Computed properties of In4SSeTe4 (Cm)

This crystal was built from Sb4SSeTe4 (Cm; itself made from Sb2SeTe2 by substitution) by replacing Sb by In.

How was it computed?
Structure relaxed by r2SCAN+D3(BJ) in our DFT code. Relaxed separately: rVV10 (our DFT code).

Computing times, on virtual CPUs of a shared AMD EPYC server
Method | k-points | One run
r2SCAN+D3(BJ) (our DFT code) | 7×4×7 | 4 min on 1 CPU
r2SCAN+D3(BJ) (VASP) | 7×4×7 | not given
rVV10 (our DFT code) | 7×4×7 | 2.8 min on 1 CPU
HSE06+D3(BJ) (our DFT code) | 7×4×7 | 4 min on 12 CPUs
One run is the wall time to compute the 10-atom cell from scratch, at fixed geometry with those k-points, plus any analysis of its bands, orbitals and charges, which differs between methods.

The formation energy's elemental references include the S8 molecule. The density of states is a broadened average over interpolated bands, and can be 20% or more from the value at the Fermi level itself.

Where are the atoms?
data_In4SSeTe4
_symmetry_space_group_name_H-M 'Cm'
_symmetry_Int_Tables_number 8
_cell_length_a 19.779
_cell_length_b 4.093
_cell_length_c 7.277
_cell_angle_alpha 90
_cell_angle_beta 96.09
_cell_angle_gamma 90
loop_
_atom_site_label
_atom_site_fract_x
_atom_site_fract_y
_atom_site_fract_z
S1 0.836 0 0.6294
Se1 0.3291 0 0.1259
In1 0.601 0 0.2017
In2 0.8915 0 0.3271
In3 0.1011 0 0.7038
In4 0.392 0 0.8167
Te1 0.1774 0 0.3982
Te2 0.4964 0 0.4506
Te3 0.6783 0 0.897
Te4 0.9971 0 0.9497

What does the calculation predict?
Property | r2SCAN+D3(BJ) | rVV10
Formation energy (eV/atom) | −0.464 | −0.306
Volume per atom (Å³) | 29.29 | 30.24
Density of states at E_F (states/eV per atom) | 0.13 | 0.21

It has no band gap in r2SCAN+D3(BJ), and the states at the Fermi level are mainly Te p.